Relaxed structures: BeNi

Films of BeNi with (110) faces were cut to different thicknesses. Each has the bulk's composition, and bare surfaces. The in-plane lattice was held at the bulk's, and all atoms relaxed.

BeNi (Pm-3m), relaxed in r2SCAN:
{"group": "Pm-3m", "cell": {"a": 2.588}, "sites": [["Be", "1a", 0, 0, 0], ["Ni", "1b", 0.5, 0.5, 0.5]]}

BeNi (Pm-3m), relaxed in r2SCAN+rVV10:
{"group": "Pm-3m", "cell": {"a": 2.583}, "sites": [["Be", "1a", 0, 0, 0], ["Ni", "1b", 0.5, 0.5, 0.5]]}

The (110) surface of BeNi (Pm-3m), 3.7 Å film, relaxed in r2SCAN:
4
Lattice="2.5884 0 0 0 3.6605 0 0 0 14.8269" pbc="T T F"
Be 0 1.83 6.475
Ni 1.294 0 6.567
Ni 1.294 1.83 8.26
Be 0 0 8.352

The (110) surface of BeNi (Pm-3m), 3.7 Å film, relaxed in PBEsol:
4
Lattice="2.5832 0 0 0 3.6532 0 0 0 14.8269" pbc="T T F"
Be 0 1.827 6.472
Ni 1.292 0 6.571
Ni 1.292 1.827 8.256
Be 0 0 8.355

The (110) surface of BeNi (Pm-3m), 3.7 Å film, relaxed in r2SCAN+rVV10:
4
Lattice="2.5828 0 0 0 3.6527 0 0 0 14.8269" pbc="T T F"
Be 0 1.826 6.463
Ni 1.291 0 6.572
Ni 1.291 1.826 8.255
Be 0 0 8.364

The (110) surface of BeNi (Pm-3m), 5.5 Å film, relaxed in r2SCAN:
6
Lattice="2.5884 0 0 0 3.6605 0 0 0 16.6538" pbc="T T F"
Be 0 1.83 6.492
Ni 1.294 0 6.564
Be 0 0 8.327
Ni 1.294 1.83 8.327
Ni 1.294 0 10.09
Be 0 1.83 10.162

The (110) surface of BeNi (Pm-3m), 5.5 Å film, relaxed in r2SCAN+rVV10:
6
Lattice="2.5828 0 0 0 3.6527 0 0 0 16.6538" pbc="T T F"
Be 0 1.826 6.488
Ni 1.291 0 6.567
Be 0 0 8.327
Ni 1.291 1.826 8.327
Ni 1.291 0 10.087
Be 0 1.826 10.166

The (110) surface of BeNi (Pm-3m), 7.3 Å film, relaxed in r2SCAN:
8
Lattice="2.5884 0 0 0 3.6605 0 0 0 18.4808" pbc="T T F"
Be 0 1.83 6.449
Ni 1.294 0 6.568
Be 0 0 8.342
Ni 1.294 1.83 8.319
Be 0 1.83 10.139
Ni 1.294 0 10.162
Ni 1.294 1.83 11.912
Be 0 0 12.032

The (110) surface of BeNi (Pm-3m), 7.3 Å film, relaxed in r2SCAN+rVV10:
8
Lattice="2.5828 0 0 0 3.6527 0 0 0 18.4808" pbc="T T F"
Be 0 1.826 6.44
Ni 1.291 0 6.575
Be 0 0 8.348
Ni 1.291 1.826 8.318
Be 0 1.826 10.132
Ni 1.291 0 10.163
Ni 1.291 1.826 11.906
Be 0 0 12.04

The (110) surface of BeNi (Pm-3m), 9.1 Å film, relaxed in r2SCAN:
10
Lattice="2.5884 0 0 0 3.6605 0 0 0 20.3077" pbc="T T F"
Be 0 1.83 6.441
Ni 1.294 0 6.568
Be 0 0 8.326
Ni 1.294 1.83 8.324
Ni 1.294 0 10.154
Be 0 1.83 10.154
Be 0 0 11.981
Ni 1.294 1.83 11.984
Ni 1.294 0 13.739
Be 0 1.83 13.867

The (110) surface of BeNi (Pm-3m), 9.1 Å film, relaxed in r2SCAN+rVV10:
10
Lattice="2.5828 0 0 0 3.6527 0 0 0 20.3077" pbc="T T F"
Be 0 1.826 6.437
Ni 1.291 0 6.575
Be 0 0 8.331
Ni 1.291 1.826 8.326
Ni 1.291 0 10.154
Be 0 1.826 10.154
Be 0 0 11.976
Ni 1.291 1.826 11.982
Ni 1.291 0 13.733
Be 0 1.826 13.871
